Relaxed structures: CaLaRh4In2

One point defect at a time was put into CaLaRh4In2: Ca vacancy; La-on-In antisite. The perfect cell has 32 atoms. Its lattice was held, and the atoms relaxed.

A neutral Ca vacancy in CaLaRh4In2 (P-6m2), 32-atom cell, relaxed in r2SCAN:
{"group": "P-6m2", "cell": {"a": 9.101, "c": 9.108}, "sites": [["Ca", "3j", 0.0386, 0.5193, 0], ["In", "2i", "2/3", "1/3", 0.2024], ["In", "6n", 0.1584, 0.3168, 0.2422], ["La", "1d", "1/3", "2/3", 0.5], ["La", "3k", 0.3645, 0.1822, 0.5], ["Rh", "2g", 0, 0, 0.3567], ["Rh", "2h", "1/3", "2/3", 0.2188], ["Rh", "6n", 0.3299, 0.1649, 0.1446], ["Rh", "6n", 0.5071, 0.0143, 0.3158]]}

A neutral Ca vacancy in CaLaRh4In2 (P-6m2), 32-atom cell, relaxed in PBEsol:
{"group": "P-6m2", "cell": {"a": 9.059, "c": 8.859}, "sites": [["Ca", "3j", 0.5158, 0.0316, 0], ["In", "2h", "1/3", "2/3", 0.2058], ["In", "6n", 0.3211, 0.1605, 0.2418], ["La", "1f", "2/3", "1/3", 0.5], ["La", "3k", 0.1795, 0.359, 0.5], ["Rh", "2g", 0, 0, 0.3483], ["Rh", "2i", "2/3", "1/3", 0.2091], ["Rh", "6n", 0.0123, 0.5061, 0.3238], ["Rh", "6n", 0.1649, 0.3297, 0.1498]]}

A neutral La-on-In antisite in CaLaRh4In2 (P-6m2), 32-atom cell, relaxed in r2SCAN:
{"group": "P3m1", "cell": {"a": 9.101, "c": 9.108}, "sites": [["Ca", "1c", "2/3", "1/3", 0.9989], ["Ca", "3d", 0.1449, 0.2898, 0.0044], ["In", "1b", "1/3", "2/3", 0.2146], ["In", "3d", 0.3409, 0.1705, 0.753], ["In", "3d", 0.343, 0.1715, 0.243], ["La", "1a", 0, 0, 0.5022], ["La", "1b", "1/3", "2/3", 0.8042], ["La", "3d", 0.0112, 0.5056, 0.4951], ["Rh", "1a", 0, 0, 0.2144], ["Rh", "1a", 0, 0, 0.7938], ["Rh", "1c", "2/3", "1/3", 0.3444], ["Rh", "1c", "2/3", "1/3", 0.6525], ["Rh", "3d", 0.003, 0.5015, 0.1566], ["Rh", "3d", 0.17, 0.34, 0.6676], ["Rh", "3d", 0.1717, 0.3434, 0.3278], ["Rh", "3d", 0.503, 0.0059, 0.8441]]}

A neutral La-on-In antisite in CaLaRh4In2 (P-6m2), 32-atom cell, relaxed in PBEsol:
{"group": "P3m1", "cell": {"a": 9.059, "c": 8.859}, "sites": [["Ca", "1c", "2/3", "1/3", 0.0016], ["Ca", "3d", 0.186, 0.372, 0.9958], ["In", "1a", 0, 0, 0.7841], ["In", "3d", 0.503, 0.0061, 0.2473], ["In", "3d", 0.5038, 0.0077, 0.7566], ["La", "1a", 0, 0, 0.1978], ["La", "1b", "1/3", "2/3", 0.4983], ["La", "3d", 0.3235, 0.1617, 0.5051], ["Rh", "1b", "1/3", "2/3", 0.1997], ["Rh", "1b", "1/3", "2/3", 0.7935], ["Rh", "1c", "2/3", "1/3", 0.3461], ["Rh", "1c", "2/3", "1/3", 0.6578], ["Rh", "3d", 0.1624, 0.3248, 0.6694], ["Rh", "3d", 0.1634, 0.3269, 0.3334], ["Rh", "3d", 0.3309, 0.1654, 0.8405], ["Rh", "3d", 0.338, 0.169, 0.159]]}
